Relaxed structures: ScAlO3

In ScAlO3, every Sc atom was replaced by In, La or Bi. Each began in the structure of ScAlO3, and the atoms and the lattice relaxed within its symmetry.

LaAlO3 (R3), relaxed in PBEsol (VASP):
{"group": "R3", "cell": {"a": 5.532, "c": 14.004}, "sites": [["Al", "3a", 0, 0, 0.3097], ["Al", "3a", 0, 0, 0.5032], ["La", "3a", 0, 0, 0.7298], ["La", "3a", 0, 0, 0.9744], ["O", "9b", 0.0862, 0.3533, 0.2525], ["O", "9b", 0.1067, 0.7253, 0.0751]]}

BiAlO3 (R3), relaxed in PBEsol (VASP):
{"group": "R3", "cell": {"a": 5.517, "c": 13.828}, "sites": [["Al", "3a", 0, 0, 0.4962], ["Al", "3a", 0, 0, 0.6904], ["Bi", "3a", 0, 0, 0.0208], ["Bi", "3a", 0, 0, 0.2794], ["O", "9b", 0.0264, 0.433, 0.0781], ["O", "9b", 0.0438, 0.5972, 0.2597]]}

InAlO3 (R3), held on the lattice of ScAlO3, relaxed in PBEsol (VASP):
{"group": "R3", "cell": {"a": 5.151, "c": 13.498}, "sites": [["Al", "3a", 0, 0, 0.4952], ["Al", "3a", 0, 0, 0.6944], ["In", "3a", 0, 0, 0.0121], ["In", "3a", 0, 0, 0.2796], ["O", "9b", 0.0182, 0.377, 0.0831], ["O", "9b", 0.0317, 0.7421, 0.5898]]}
